Relaxed structures: Ge5SiN8

Biaxial strain was applied to Ge5SiN8 in the (10-10) plane. Positive strain is tensile. Indices refer to the conventional cell of the ordered crystal (R-3m). On the cubic axes of the simpler crystal in which Si and Ge aren't told apart, (10-10) is of the type {211}. The atoms and the rest of the lattice relaxed, so that the only stress is the imposed one.

Ge5SiN8 (R-3m), -2% biaxial strain in the (10-10) plane, relaxed in PBEsol (VASP):
{"group": "C2/m", "cell": {"a": 9.839, "b": 5.649, "c": 5.671, "beta": 123.69}, "sites": [["Ge", "2b", 0, 0.5, 0], ["Ge", "4f", 0.25, 0.25, 0.5], ["Ge", "4i", 0.1261, 0, 0.876], ["N", "4i", 0.2344, 0.5, 0.7235], ["N", "4i", 0.2396, 0.5, 0.2549], ["N", "8j", 0.0074, 0.2689, 0.2657], ["Si", "2d", 0, 0.5, 0.5]]}

Ge5SiN8 (R-3m), -1% biaxial strain in the (10-10) plane, relaxed in PBEsol (VASP):
{"group": "C2/m", "cell": {"a": 9.903, "b": 5.707, "c": 5.714, "beta": 124.45}, "sites": [["Ge", "2b", 0, 0.5, 0], ["Ge", "4f", 0.25, 0.25, 0.5], ["Ge", "4i", 0.1262, 0, 0.8748], ["N", "4i", 0.2349, 0.5, 0.7232], ["N", "4i", 0.2403, 0.5, 0.257], ["N", "8j", 0.0067, 0.2699, 0.2651], ["Si", "2d", 0, 0.5, 0.5]]}

Ge5SiN8 (R-3m), +1% biaxial strain in the (10-10) plane, relaxed in PBEsol (VASP):
{"group": "C2/m", "cell": {"a": 9.94, "b": 5.822, "c": 5.803, "beta": 125.13}, "sites": [["Ge", "2b", 0, 0.5, 0], ["Ge", "4e", 0.25, 0.25, 0], ["Ge", "4i", 0.1263, 0, 0.3797], ["N", "4i", 0.2357, 0.5, 0.7486], ["N", "4i", 0.2416, 0.5, 0.2223], ["N", "8j", 0.0056, 0.2716, 0.7471], ["Si", "2d", 0, 0.5, 0.5]]}

Ge5SiN8 (R-3m), +2% biaxial strain in the (10-10) plane, relaxed in PBEsol (VASP):
{"group": "C2/m", "cell": {"a": 9.897, "b": 5.88, "c": 5.848, "beta": 124.97}, "sites": [["Ge", "2b", 0, 0.5, 0], ["Ge", "4e", 0.25, 0.25, 0], ["Ge", "4i", 0.1264, 0, 0.3808], ["N", "4i", 0.2361, 0.5, 0.7492], ["N", "4i", 0.2421, 0.5, 0.2215], ["N", "8j", 0.0052, 0.2724, 0.7464], ["Si", "2d", 0, 0.5, 0.5]]}

Ge5SiN8 (R-3m), +2% biaxial strain in the (10-10) plane, other dimensions held, relaxed in PBEsol (VASP):
{"group": "C2/m", "cell": {"a": 9.985, "b": 5.88, "c": 5.835, "beta": 124.78}, "sites": [["Ge", "2b", 0, 0.5, 0], ["Ge", "4e", 0.25, 0.25, 0], ["Ge", "4i", 0.1263, 0, 0.3804], ["N", "4i", 0.2355, 0.5, 0.7483], ["N", "4i", 0.2413, 0.5, 0.2214], ["N", "8j", 0.006, 0.272, 0.7473], ["Si", "2d", 0, 0.5, 0.5]]}
